Orthorhombic BaLaAl8 from first principles

BaLaAl8 was modelled from BaSrAl8 (Cmmm; itself made from BaAl4 by substitution) by replacing Sr by La.

Method
The geometry is from PBE (VASP, 450 eV cutoff) under symmetry constraints. Values from the machine-learned potential PET-OMAD-S follow a separate relaxation.

Computing times, on virtual CPUs of a shared server
Method | k-points | One run
PBE (VASP) | 5×5×5 | 2.2 min on 1 CPU
r2SCAN (VASP) | 5×5×5 | 18 min on 2 CPUs
PET-OMAD-S | n/a | under 1 s on 1 CPU
One run is the wall time to compute the 10-atom cell from scratch, at fixed geometry with those k-points, plus any analysis of its bands, orbitals and charges, which differs between methods.

The density of states is a broadened average over interpolated bands, and can be 20% or more from the value at the Fermi level itself.

Structure
The crystal is orthorhombic (Cmmm). Its primitive cell in POSCAR format:
BaLaAl8
1.0
3.1793 -5.5483 0
3.1793 5.5483 0
-0.0001 0 6.3831
Al La Ba
8 1 1
Direct
0.5 0 0.2553
0 0.5 0.2553
0.6188 0.3812 0
0.3812 0.6188 0
0 0.5 0.7447
0.5 0 0.7447
0.1175 0.8825 0.5
0.8825 0.1175 0.5
0.5 0.5 0.5
0 0 0

Properties
Formation energy (eV/atom): PBE gives −0.291, PET-OMAD-S gives −0.226
Volume per atom (Å³): PBE gives 22.52, PET-OMAD-S gives 21.72
Bulk modulus (GPa): PET-OMAD-S gives 57
Density of states at E_F (states/eV per atom): PBE gives 0.38

It has no band gap in PBE. With 7×7×6 k-points in place of 5×5×5, PBE gives a density of states at E_F of 0.43 states/eV per atom.

Stability
At 0 K, PET-OMAD-S finds no imaginary vibration in a supercell of 80 atoms.